Relaxed structures: SrPb3Te4

In SrPb3Te4, one Sr atom in 4 was replaced by Ag, Ba or La. All runs used one cell of 32 atoms, in which the atoms and the lattice relaxed.

SrPb3Te4 (Cmmm), relaxed in PBEsol:
{"group": "Cmmm", "cell": {"a": 9.192, "b": 12.998, "c": 4.586}, "sites": [["Pb", "2b", 0, 0.5, 0], ["Pb", "4f", 0.25, 0.25, 0.5], ["Sr", "2a", 0, 0, 0], ["Te", "4h", 0.2463, 0.5, 0.5], ["Te", "4i", 0, 0.2521, 0]]}

SrPb3Te4 (Cmmm), relaxed in r2SCAN+SOC:
{"group": "Cmmm", "cell": {"a": 9.317, "b": 13.177, "c": 4.651}, "sites": [["Pb", "2b", 0, 0.5, 0], ["Pb", "4f", 0.25, 0.25, 0.5], ["Sr", "2a", 0, 0, 0], ["Te", "4h", 0.2465, 0.5, 0.5], ["Te", "4i", 0, 0.252, 0]]}

Ag substituting for Sr in SrPb3Te4 (Cmmm), 1 in 4, relaxed in r2SCAN:
{"group": "Immm", "cell": {"a": 9.251, "b": 13.088, "c": 18.434}, "sites": [["Ag", "2a", 0, 0, 0], ["Pb", "2b", 0, 0.5, 0.5], ["Pb", "2d", 0, 0.5, 0], ["Pb", "4j", 0, 0.5, 0.2592], ["Pb", "16o", 0.2465, 0.2496, 0.1241], ["Sr", "2c", 0, 0, 0.5], ["Sr", "4i", 0, 0, 0.2482], ["Te", "4g", 0, 0.2435, 0], ["Te", "4h", 0, 0.2513, 0.5], ["Te", "8l", 0, 0.2529, 0.2513], ["Te", "8m", 0.2421, 0, 0.1182], ["Te", "8m", 0.2438, 0.5, 0.1267]]}

Ag substituting for Sr in SrPb3Te4 (Cmmm), 1 in 4, relaxed in PBEsol:
{"group": "Immm", "cell": {"a": 9.124, "b": 12.906, "c": 18.135}, "sites": [["Ag", "2a", 0, 0, 0], ["Pb", "2b", 0, 0.5, 0.5], ["Pb", "2d", 0, 0.5, 0], ["Pb", "4j", 0, 0.5, 0.2611], ["Pb", "16o", 0.2466, 0.2501, 0.1243], ["Sr", "2c", 0, 0, 0.5], ["Sr", "4i", 0, 0, 0.2482], ["Te", "4g", 0, 0.2414, 0], ["Te", "4h", 0, 0.2513, 0.5], ["Te", "8l", 0, 0.2531, 0.2515], ["Te", "8m", 0.2374, 0, 0.1157], ["Te", "8m", 0.2422, 0.5, 0.1275]]}

Ba substituting for Sr in SrPb3Te4 (Cmmm), 1 in 4, relaxed in r2SCAN:
{"group": "Immm", "cell": {"a": 9.353, "b": 13.229, "c": 18.682}, "sites": [["Ba", "2a", 0, 0, 0], ["Pb", "2b", 0, 0.5, 0.5], ["Pb", "2d", 0, 0.5, 0], ["Pb", "4j", 0, 0.5, 0.2481], ["Pb", "16o", 0.249, 0.2493, 0.3747], ["Sr", "2c", 0, 0, 0.5], ["Sr", "4i", 0, 0, 0.2508], ["Te", "4g", 0, 0.2569, 0], ["Te", "4h", 0, 0.2524, 0.5], ["Te", "8l", 0, 0.2516, 0.2495], ["Te", "8m", 0.2406, 0.5, 0.3715], ["Te", "8m", 0.2481, 0.5, 0.1242]]}

Ba substituting for Sr in SrPb3Te4 (Cmmm), 1 in 4, relaxed in PBEsol:
{"group": "Immm", "cell": {"a": 9.222, "b": 13.04, "c": 18.404}, "sites": [["Ba", "2a", 0, 0, 0], ["Pb", "2b", 0, 0.5, 0.5], ["Pb", "2d", 0, 0.5, 0], ["Pb", "4j", 0, 0.5, 0.2476], ["Pb", "16o", 0.2491, 0.2496, 0.3748], ["Sr", "2c", 0, 0, 0.5], ["Sr", "4i", 0, 0, 0.2509], ["Te", "4g", 0, 0.2568, 0], ["Te", "4h", 0, 0.2525, 0.5], ["Te", "8l", 0, 0.2519, 0.2495], ["Te", "8m", 0.2406, 0.5, 0.3716], ["Te", "8m", 0.2478, 0.5, 0.1242]]}

La substituting for Sr in SrPb3Te4 (Cmmm), 1 in 4, relaxed in r2SCAN:
{"group": "Immm", "cell": {"a": 9.338, "b": 13.195, "c": 18.564}, "sites": [["La", "2a", 0, 0, 0], ["Pb", "2b", 0, 0.5, 0.5], ["Pb", "2d", 0, 0.5, 0], ["Pb", "4j", 0, 0.5, 0.2477], ["Pb", "16o", 0.2484, 0.2497, 0.3745], ["Sr", "2c", 0, 0, 0.5], ["Sr", "4i", 0, 0, 0.2505], ["Te", "4g", 0, 0.2477, 0], ["Te", "4h", 0, 0.2518, 0.5], ["Te", "8l", 0, 0.2522, 0.2503], ["Te", "8m", 0.245, 0.5, 0.1254], ["Te", "8m", 0.2483, 0, 0.1222]]}

La substituting for Sr in SrPb3Te4 (Cmmm), 1 in 4, relaxed in PBEsol:
{"group": "Immm", "cell": {"a": 9.21, "b": 13.008, "c": 18.281}, "sites": [["La", "2a", 0, 0, 0], ["Pb", "2b", 0, 0.5, 0.5], ["Pb", "2d", 0, 0.5, 0], ["Pb", "4j", 0, 0.5, 0.2492], ["Pb", "16o", 0.2487, 0.2494, 0.3746], ["Sr", "2c", 0, 0, 0.5], ["Sr", "4i", 0, 0, 0.2507], ["Te", "4g", 0, 0.2479, 0], ["Te", "4h", 0, 0.252, 0.5], ["Te", "8l", 0, 0.2523, 0.2501], ["Te", "8m", 0.2448, 0.5, 0.1255], ["Te", "8m", 0.2487, 0, 0.1223]]}

La substituting for Sr in SrPb3Te4 (Cmmm), 1 in 4, relaxed in r2SCAN+SOC:
{"group": "Immm", "cell": {"a": 9.307, "b": 13.173, "c": 18.649}, "sites": [["La", "2a", 0, 0, 0], ["Pb", "2b", 0, 0.5, 0.5], ["Pb", "2d", 0, 0.5, 0], ["Pb", "4j", 0, 0.5, 0.2468], ["Pb", "16o", 0.2479, 0.2499, 0.3745], ["Sr", "2c", 0, 0, 0.5], ["Sr", "4i", 0, 0, 0.2502], ["Te", "4g", 0, 0.2474, 0], ["Te", "4h", 0, 0.2516, 0.5], ["Te", "8l", 0, 0.2521, 0.2502], ["Te", "8m", 0.2453, 0.5, 0.1254], ["Te", "8m", 0.2482, 0, 0.1221]]}
